Relaxed structures: Cd4Hg2SSe5

In Cd4Hg2SSe5, every Hg atom was replaced by Zn or Pb. Each began in the structure of Cd4Hg2SSe5, and the atoms and the lattice relaxed within its symmetry.

Cd4Hg2SSe5 (P3m1), relaxed in r2SCAN:
{"group": "P3m1", "cell": {"a": 4.32, "c": 21.157}, "sites": [["Cd", "1b", "1/3", "2/3", 0.3303], ["Cd", "1b", "1/3", "2/3", 0.6661], ["Cd", "1c", "2/3", "1/3", 0.1622], ["Cd", "1c", "2/3", "1/3", 0.4983], ["Hg", "1b", "1/3", "2/3", 0.0069], ["Hg", "1c", "2/3", "1/3", 0.8361], ["S", "1b", "1/3", "2/3", 0.1286], ["Se", "1b", "1/3", "2/3", 0.4561], ["Se", "1b", "1/3", "2/3", 0.7921], ["Se", "1c", "2/3", "1/3", 0.2883], ["Se", "1c", "2/3", "1/3", 0.6241], ["Se", "1c", "2/3", "1/3", 0.9626]]}

Cd4Hg2SSe5 (P3m1), relaxed in PBEsol:
{"group": "P3m1", "cell": {"a": 4.282, "c": 21.003}, "sites": [["Cd", "1b", "1/3", "2/3", 0.3305], ["Cd", "1b", "1/3", "2/3", 0.6661], ["Cd", "1c", "2/3", "1/3", 0.1623], ["Cd", "1c", "2/3", "1/3", 0.4983], ["Hg", "1b", "1/3", "2/3", 0.0071], ["Hg", "1c", "2/3", "1/3", 0.836], ["S", "1b", "1/3", "2/3", 0.1285], ["Se", "1b", "1/3", "2/3", 0.4561], ["Se", "1b", "1/3", "2/3", 0.7921], ["Se", "1c", "2/3", "1/3", 0.2882], ["Se", "1c", "2/3", "1/3", 0.6241], ["Se", "1c", "2/3", "1/3", 0.9623]]}

Cd4Zn2SSe5 (P3m1), relaxed in r2SCAN:
{"group": "P3m1", "cell": {"a": 4.183, "c": 20.734}, "sites": [["Cd", "1b", "1/3", "2/3", 0.3276], ["Cd", "1b", "1/3", "2/3", 0.6804], ["Cd", "1c", "2/3", "1/3", 0.1509], ["Cd", "1c", "2/3", "1/3", 0.5039], ["S", "1b", "1/3", "2/3", 0.111], ["Se", "1b", "1/3", "2/3", 0.4549], ["Se", "1b", "1/3", "2/3", 0.8082], ["Se", "1c", "2/3", "1/3", 0.2786], ["Se", "1c", "2/3", "1/3", 0.6312], ["Se", "1c", "2/3", "1/3", 0.9626], ["Zn", "1b", "1/3", "2/3", 0.9985], ["Zn", "1c", "2/3", "1/3", 0.8439]]}

Cd4Zn2SSe5 (P3m1), relaxed in PBEsol:
{"group": "P3m1", "cell": {"a": 4.151, "c": 20.569}, "sites": [["Cd", "1b", "1/3", "2/3", 0.3277], ["Cd", "1b", "1/3", "2/3", 0.6802], ["Cd", "1c", "2/3", "1/3", 0.151], ["Cd", "1c", "2/3", "1/3", 0.5038], ["S", "1b", "1/3", "2/3", 0.1114], ["Se", "1b", "1/3", "2/3", 0.4549], ["Se", "1b", "1/3", "2/3", 0.808], ["Se", "1c", "2/3", "1/3", 0.2788], ["Se", "1c", "2/3", "1/3", 0.6311], ["Se", "1c", "2/3", "1/3", 0.9627], ["Zn", "1b", "1/3", "2/3", 0.9986], ["Zn", "1c", "2/3", "1/3", 0.8436]]}

Cd4Pb2SSe5 (P3m1), held on the lattice of Cd4Hg2SSe5, relaxed in r2SCAN:
{"group": "P3m1", "cell": {"a": 4.32, "c": 21.159}, "sites": [["Cd", "1b", "1/3", "2/3", 0.3341], ["Cd", "1b", "1/3", "2/3", 0.6411], ["Cd", "1c", "2/3", "1/3", 0.1815], ["Cd", "1c", "2/3", "1/3", 0.4881], ["Pb", "1b", "1/3", "2/3", 0.0248], ["Pb", "1c", "2/3", "1/3", 0.8247], ["S", "1b", "1/3", "2/3", 0.1595], ["Se", "1b", "1/3", "2/3", 0.4573], ["Se", "1b", "1/3", "2/3", 0.764], ["Se", "1c", "2/3", "1/3", 0.3043], ["Se", "1c", "2/3", "1/3", 0.6111], ["Se", "1c", "2/3", "1/3", 0.9612]]}

Cd4Pb2SSe5 (P3m1), held on the lattice of Cd4Hg2SSe5, relaxed in PBEsol:
{"group": "P3m1", "cell": {"a": 4.282, "c": 21.003}, "sites": [["Cd", "1b", "1/3", "2/3", 0.3339], ["Cd", "1b", "1/3", "2/3", 0.6418], ["Cd", "1c", "2/3", "1/3", 0.1806], ["Cd", "1c", "2/3", "1/3", 0.4882], ["Pb", "1b", "1/3", "2/3", 0.0254], ["Pb", "1c", "2/3", "1/3", 0.8256], ["S", "1b", "1/3", "2/3", 0.1594], ["Se", "1b", "1/3", "2/3", 0.4569], ["Se", "1b", "1/3", "2/3", 0.7644], ["Se", "1c", "2/3", "1/3", 0.3035], ["Se", "1c", "2/3", "1/3", 0.611], ["Se", "1c", "2/3", "1/3", 0.961]]}
